Crystal record: NiPt6Si (P4/mmm)

NiPt6Si was modelled from FePt6Si (P4/mmm; itself made from Ni3Fe by substitution) by replacing Fe by Ni.

VASP relaxed the cell in PBEsol, with PBE PAW potentials (Si, Ni, Pt), a 500 eV cutoff, Gaussian smearing of 0.1 eV. A copy was also relaxed with the machine-learned potential MACE-MPA-0.

Computing times, on virtual CPUs of a shared server
Method | k-points | One run
PBEsol (VASP) | 6×6×6 | 2.6 min on 16 CPUs
MACE-MPA-0 | n/a | under 1 s on 1 CPU
One run is the wall time to compute the 16-atom cell from scratch, at fixed geometry with those k-points, plus any analysis of its bands, orbitals and charges, which differs between methods.

A machine-learned potential finds that this structure, once disturbed, distorts and gains at least 41 meV per atom. The density of states is a broadened average over interpolated bands, and can be 20% or more from the value at the Fermi level itself. The spins were started antiparallel, and another order may lie lower.

The crystal is tetragonal (P4/mmm). Its 16-atom cell in extended XYZ format, in Å:
16
Lattice="-3.8515 -3.8515 0 -3.8515 3.8515 0 -3.8515 0 -7.6349" pbc="T T T"
Si -3.851 0 -3.817
Si -7.703 0 -3.817
Ni 0 0 0
Ni -3.851 0 0
Pt -1.926 -1.926 0
Pt -9.629 0 -5.713
Pt -7.703 -1.926 -5.713
Pt -5.777 -1.926 -3.817
Pt -1.926 0 -1.922
Pt -3.851 1.926 -1.922
Pt -1.926 1.926 0
Pt -5.777 0 -5.713
Pt -7.703 1.926 -5.713
Pt -5.777 1.926 -3.817
Pt -5.777 0 -1.922
Pt -3.851 -1.926 -1.922

Method | Formation energy (eV/atom) | Volume per atom (Å³) | Bulk modulus (GPa) | Density of states within 0.4 eV of E_F (states/eV per atom)
PBEsol | −0.203 | 14.16 | n/a | 1.12
MACE-MPA-0 | −0.191 | 14.67 | 242 | n/a

It has no band gap in PBEsol, and the states at the Fermi level are mainly Pt d and Ni d.

At 0 K, MACE-MPA-0 finds it unstable, with imaginary vibration at the zone centre (down to 80i cm⁻¹).